Relaxed structures: NiCuAl

Films of NiCuAl with (11-20) faces were cut to different thicknesses. Each has the bulk's composition, and bare surfaces. The in-plane lattice was held at the bulk's, and all atoms relaxed.

The (11-20) surface of NiCuAl (P3m1), 4.0 Å film, relaxed in PBE (VASP):
9
Lattice="6.0395 0 0 0 4.6509 0 0 0 15.6852" pbc="T T F"
Al 1.899 0.723 6.373
Cu 4.052 3.952 6.607
Ni 0.068 2.299 6.656
Ni 0.075 0.006 7.843
Cu 4.016 1.575 7.843
Al 1.99 3.075 7.843
Ni 0.068 2.299 9.029
Cu 4.052 3.952 9.078
Al 1.899 0.723 9.312

The (11-20) surface of NiCuAl (P3m1), 5.4 Å film, relaxed in PBE (VASP):
12
Lattice="6.0395 0 0 0 4.6509 0 0 0 17.0278" pbc="T T F"
Al 1.889 0.736 6.378
Ni 0.053 2.278 6.733
Cu 4.065 3.949 6.681
Al 1.988 3.096 7.739
Ni 0.074 0 7.85
Cu 4.009 1.568 7.786
Ni 0.074 2.326 9.178
Cu 4.009 3.893 9.242
Al 1.988 0.77 9.289
Cu 4.065 1.623 10.347
Ni 0.053 4.604 10.295
Al 1.889 3.062 10.65

The (11-20) surface of NiCuAl (P3m1), 6.7 Å film, relaxed in PBE (VASP):
15
Lattice="6.0395 0 0 0 4.6509 0 0 0 18.3704" pbc="T T F"
Al 1.879 0.734 6.304
Cu 4.067 3.962 6.656
Ni 0.031 2.269 6.752
Al 1.991 3.095 7.711
Cu 4.009 1.561 7.836
Ni 0.075 4.649 7.864
Al 1.969 0.779 9.185
Ni 0.077 2.337 9.185
Cu 4.049 3.877 9.185
Cu 4.009 1.561 10.534
Ni 0.075 4.649 10.507
Al 1.991 3.095 10.659
Ni 0.031 2.269 11.618
Cu 4.067 3.962 11.714
Al 1.879 0.734 12.066
